Computed properties of CaMg14Ta (P-6m2)

CaMg14Ta was derived from CaMg14Nb (P-6m2) by replacing Nb by Ta.

The geometry is from PBEsol (our DFT code, 420 eV cutoff) under symmetry constraints. Single-point runs followed with r2SCAN (VASP). Values from the machine-learned potential PET-OMAD-S follow a separate relaxation.

Computing times, on virtual CPUs of a shared Intel Xeon (Granite Rapids) server
Method | k-points | One run
PBEsol (our DFT code) | 6×6×3 | 43 s on 1 CPU
r2SCAN (VASP) | 6×6×3 | not given
PET-OMAD-S | n/a | under 1 s on 1 CPU
One run is the wall time to compute the 16-atom cell from scratch, at fixed geometry with those k-points, plus any analysis of its bands, orbitals and charges, which differs between methods.

The density of states is a broadened average over interpolated bands, and can be 20% or more from the value at the Fermi level itself. PBEsol: This metal's shear constants change too much with the k-mesh or smearing to give. The k-mesh alone can make changes of about 3% in the density of states, so its trend here is hardly resolved.

Hexagonal, P-6m2 (No. 187), with a = 6.406 Å, c = 10.183 Å
Mg 3j (0.1721, 0.3441, 0), 3k (0.1651, 0.3301, 1/2), 6n (0.5034, 0.0067, 0.2646), 2g (0, 0, 0.2411)
Ca 1e (2/3, 1/3, 0)
Ta 1f (2/3, 1/3, 1/2)

Property | PBEsol | PET-OMAD-S | r2SCAN
Formation energy (eV/atom) | 0.127 | 0.117 | n/a
Volume per atom (Å³) | 22.62 | 22.45 | n/a
Bulk modulus (GPa) | 41 | 39 | n/a
Density of states within 0.4 eV of E_F (states/eV per atom) | 0.59 | n/a | 0.54
Highest phonon at Γ (cm⁻¹) | 278 | 278 | n/a

It has no band gap in PBEsol, and the states at the Fermi level are mainly Ta d and Mg p.

At 0 K, PBEsol finds no imaginary vibration at the zone centre. In PBEsol it is unstable against its elements.